Tetragonal SrPbZrSnO6 from first principles

This crystal was modelled from Sr2ZrRuO6 (I4/m; itself made from SrRuO3 by substitution) by replacing 50% of the Sr by Pb in an ordered pattern, then replacing Ru by Sn.

VASP relaxed the cell in PBEsol, with PBE PAW potentials (O, Sr_sv, Zr_sv, Sn_d, Pb_d), a 520 eV cutoff, Gaussian smearing of 0.1 eV. A copy was also relaxed with the machine-learned potential MACE-MPA-0.

Computing times, on virtual CPUs of a shared server
Method | k-points | One run
PBEsol (VASP) | 7×7×7 | 2.8 min on 2 CPUs
MACE-MPA-0 | n/a | under 1 s on 1 CPU
One run is the wall time to compute the 10-atom cell from scratch, at fixed geometry with those k-points, plus any analysis of its bands, orbitals and charges, which differs between methods.

A machine-learned potential finds that this structure, once disturbed, distorts and gains at least 6 meV per atom. Spin-orbit coupling is left out of the properties listed below, though the crystal holds Pb.

{"space_group": "I-4 (No. 82)", "abc_angstrom": [5.733, 5.733, 8.278], "angles": [90, 90, 90], "sites": [["O", "8g", 0.3041, 0.1983, 0.0024], ["O", "4e", 0, 0, 0.2509], ["Pb", "2c", 0, 0.5, 0.25], ["Sr", "2d", 0.5, 0, 0.25], ["Zr", "2a", 0, 0, 0], ["Sn", "2b", 0, 0, 0.5]]}

Sr has 8 O at 2.60 to 2.87 Å.

Method | Band gap (eV) | Formation energy (eV/atom) | Volume per atom (Å³) | Harmonic-mean electron mass (m_e)
PBEsol | 3.33 | −2.472 | 13.61 | 0.421
MACE-MPA-0 | n/a | −2.489 | 14.17 | n/a

In PBEsol the gap is nearly direct; the valence edge is mainly O p and Pb s.

At 0 K, MACE-MPA-0 finds it unstable, with imaginary vibration at the zone centre (down to 85i cm⁻¹).